Crystal record: MnFe4Co3 (Pm)

The starting structure is that of Fe (Im-3m), with 3/8 of the Fe replaced by Co and 1/8 of the Fe replaced by Mn in one ordered arrangement.

Structure relaxed by PBEsol in the program GPAW. Also run on that structure: r2SCAN (VASP) and LDA (VASP). Relaxed separately: the machine-learned potential PET-OMat-S.

Computing times, on virtual CPUs of a shared server
Method | k-points | One run
PBEsol (GPAW) | 8×9×8 | 12 min on 8 CPUs
LDA (VASP) | 8×9×8 | not given
r2SCAN (VASP) | 8×9×8 | not given
PET-OMat-S | n/a | under 1 s on 1 CPU
One run is the wall time to compute the 8-atom cell from scratch, at fixed geometry with those k-points, plus any analysis of its bands, orbitals and charges, which differs between methods.

The density of states is a broadened average over interpolated bands, and can be 20% or more from the value at the Fermi level itself. The formation energy's elemental references include antiferromagnetic fcc Mn. The spins were started parallel, and another order may lie lower. The k-mesh alone can make changes of about 3% in the density of states, so its trend here is hardly resolved.

The crystal is monoclinic (Pm). Its primitive cell in POSCAR format:
MnFe4Co3
1.0
4.8724 0 0.001
0 -3.9739 0
-1.6242 0 -4.5816
Mn Fe Co
1 4 3
Direct
0.4992 0 0.9985
0.7502 0.5 0.7528
0.2497 0.5 0.7499
0.498 0 0.4973
0.9996 0 0.4994
0.998 0 0.9994
0.2521 0.5 0.2508
0.7531 0.5 0.2519

Formation energy (eV/atom): PBEsol gives 0.041, PET-OMat-S gives 0.003
Spin moment per atom (μB): PBEsol gives 2.16, r2SCAN gives 2.38, LDA gives 2.06
Volume per atom (Å³): PBEsol gives 11.09, PET-OMat-S gives 11.48
Bulk modulus (GPa): PET-OMat-S gives 159
Density of states at E_F (states/eV per atom): PBEsol gives 0.93, r2SCAN gives 0.40, LDA gives 1.25

It has no band gap in PBEsol, and the states at the Fermi level are mainly Fe d and Co d.

At 0 K, PET-OMat-S finds no imaginary vibration in a supercell of 64 atoms. In PBEsol it is unstable against its elements.